Relaxed structures: PbZnS2

Biaxial strain was applied to PbZnS2 in the (010) plane. Positive strain is tensile. Indices refer to the conventional cell of the ordered crystal (Cm). The atoms and the rest of the lattice relaxed, so that the only stress is the imposed one.

PbZnS2 (Cm), -1.5% biaxial strain in the (010) plane, relaxed in PBEsol (Quantum ESPRESSO):
{"group": "Cm", "cell": {"a": 12.678, "b": 3.766, "c": 3.943, "beta": 93.6}, "sites": [["Pb", "2a", 0.0925, 0, 0.1685], ["S", "2a", 0.1707, 0.5, 0.6892], ["S", "2a", 0.4058, 0, 0.1848], ["Zn", "2a", 0.331, 0.5, 0.9576]]}

PbZnS2 (Cm), -0.75% biaxial strain in the (010) plane, relaxed in PBEsol (Quantum ESPRESSO):
{"group": "Cm", "cell": {"a": 12.774, "b": 3.755, "c": 3.973, "beta": 93.6}, "sites": [["Pb", "2a", 0.0924, 0, 0.1734], ["S", "2a", 0.1702, 0.5, 0.6968], ["S", "2a", 0.4064, 0, 0.1769], ["Zn", "2a", 0.3309, 0.5, 0.9529]]}

PbZnS2 (Cm), +0.75% biaxial strain in the (010) plane, relaxed in PBEsol (Quantum ESPRESSO):
{"group": "Cm", "cell": {"a": 12.968, "b": 3.733, "c": 4.033, "beta": 93.6}, "sites": [["Pb", "2a", 0.092, 0, 0.1807], ["S", "2a", 0.1696, 0.5, 0.7108], ["S", "2a", 0.4078, 0, 0.1618], ["Zn", "2a", 0.3305, 0.5, 0.9467]]}

PbZnS2 (Cm), +1.5% biaxial strain in the (010) plane, relaxed in PBEsol (Quantum ESPRESSO):
{"group": "Cm", "cell": {"a": 13.064, "b": 3.724, "c": 4.063, "beta": 93.6}, "sites": [["Pb", "2a", 0.0918, 0, 0.1836], ["S", "2a", 0.1693, 0.5, 0.718], ["S", "2a", 0.4086, 0, 0.1539], ["Zn", "2a", 0.3303, 0.5, 0.9445]]}

PbZnS2 (Cm), +1.5% biaxial strain in the (010) plane, other dimensions held, relaxed in PBEsol (Quantum ESPRESSO):
{"group": "Cm", "cell": {"a": 13.064, "b": 3.744, "c": 4.063, "beta": 93.6}, "sites": [["Pb", "2a", 0.0919, 0, 0.1844], ["S", "2a", 0.1691, 0.5, 0.7201], ["S", "2a", 0.4087, 0, 0.1505], ["Zn", "2a", 0.3304, 0.5, 0.945]]}
